Relaxed structures: C4H6O4

In C4H6O4, every O atom was replaced by Se or Te. Each began in the structure of C4H6O4, and the atoms and the lattice relaxed within its symmetry.

C4H6Se4 (P21/c), relaxed in r2SCAN+D3(BJ):
{"group": "P2_1/c", "cell": {"a": 3.406, "b": 12.615, "c": 8.477, "beta": 98.17}, "sites": [["C", "4e", 0.0741, 0.0057, 0.0815], ["C", "4e", 0.3771, 0.1231, 0.373], ["H", "4e", 0.1362, 0.109, 0.4414], ["H", "4e", 0.4254, 0.5552, 0.1178], ["H", "4e", 0.4676, 0.6959, 0.0878], ["Se", "4e", 0.1396, 0.6075, 0.7188], ["Se", "4e", 0.1808, 0.147, 0.1497]]}

C4H6Se4 (P21/c), relaxed in rVV10:
{"group": "P2_1/c", "cell": {"a": 3.441, "b": 12.678, "c": 8.59, "beta": 98.9}, "sites": [["C", "4e", 0.0726, 0.0054, 0.0808], ["C", "4e", 0.3671, 0.1233, 0.377], ["H", "4e", 0.1233, 0.1093, 0.4421], ["H", "4e", 0.4363, 0.5552, 0.1125], ["H", "4e", 0.4782, 0.6963, 0.0827], ["Se", "4e", 0.144, 0.6094, 0.7184], ["Se", "4e", 0.1743, 0.1484, 0.1514]]}

C4H6Se4 (P21/c), relaxed in HSE06+D3(BJ):
{"group": "P2_1/c", "cell": {"a": 3.335, "b": 12.51, "c": 8.401, "beta": 97.82}, "sites": [["C", "4e", 0.0759, 0.006, 0.0818], ["C", "4e", 0.3734, 0.1237, 0.3735], ["H", "4e", 0.1267, 0.1104, 0.4427], ["H", "4e", 0.4277, 0.5547, 0.1166], ["H", "4e", 0.4664, 0.6968, 0.087], ["Se", "4e", 0.1431, 0.6079, 0.7191], ["Se", "4e", 0.18, 0.1473, 0.1496]]}
